Lu2Rh3Ge (R-3m)

This crystal was built from Y2Rh3Ge (R-3m) by replacing Y by Lu.

The geometry is from r2SCAN (our DFT code, 500 eV cutoff) under symmetry constraints. Values from PBEsol (our DFT code) follow a separate relaxation.

Computing times, on virtual CPUs of a shared AMD EPYC server
Method | k-points | One run
r2SCAN (our DFT code) | 9×9×9 | 74 s on 1 CPU
PBEsol (our DFT code) | 9×9×9 | 44 s on 1 CPU
OFR2 (VASP) | 9×9×9 | not given
r2SCAN+SOC (our DFT code) | 9×9×9 | 61 s on 2 CPUs
HSE06 (our DFT code) | 7×7×7 | 42 s on 6 CPUs
One run is the wall time to compute the 6-atom cell from scratch, at fixed geometry with those k-points, plus any analysis of its bands, orbitals and charges, which differs between methods.

The plasma energy is the unscreened one, from the bands' slopes on the Fermi surface, which was sampled on a fine grid of its own, and not on the k-mesh. It is not the plasmon's energy, which is shifted by transitions between bands. Among metals that have been measured, Drude fits to optical data mostly come within 10% of such values for simple and noble metals. They are up to about 40% lower for transition metals and their compounds, and lower still for strongly correlated ones. The mean over directions is a root mean square, and can be far from the value in any one direction: here the values in the basal plane and along c differ by a factor of up to 1.8. The resistivity is only the part that phonons cause in a perfect, ordered crystal, by the Boltzmann equation with harmonic phonons and no thermal expansion. In tests, half of 74 compounds measured 1.1 to 2 times r2SCAN's value, or 1.2 to 2.1 times PBEsol's, in part from their defects. A quarter measured more, carbides often several times as much, and a few about a third less than was computed. The mean over directions is the inverse of the mean conductivity, and is near a polycrystal's value.

The crystal is trigonal (R-3m). Its primitive cell in fractional coordinates:
a, b, c = 5.024, 5.024, 5.024 Å; α, β, γ = 66.46°, 66.46°, 66.46°
Ge 0 0 0
Lu 0.3708 0.3708 0.3708
Lu 0.6292 0.6292 0.6292
Rh 0 0 0.5
Rh 0.5 0 0
Rh 0 0.5 0

At 0 K, r2SCAN finds no imaginary vibration in a supercell of 48 atoms.

Property | Method and value
Formation energy (eV/atom) | r2SCAN gives −0.962, PBEsol gives −0.916
Volume per atom (Å³) | r2SCAN gives 17.03, PBEsol gives 16.72
Resistivity from phonons at 300 K (mean over directions), in μΩ cm | r2SCAN gives 30.0, PBEsol gives 28.5
Drude plasma energy (mean over directions), in eV | r2SCAN gives 4.35, PBEsol gives 4.39

It has no band gap in r2SCAN. It has none in HSE06 either.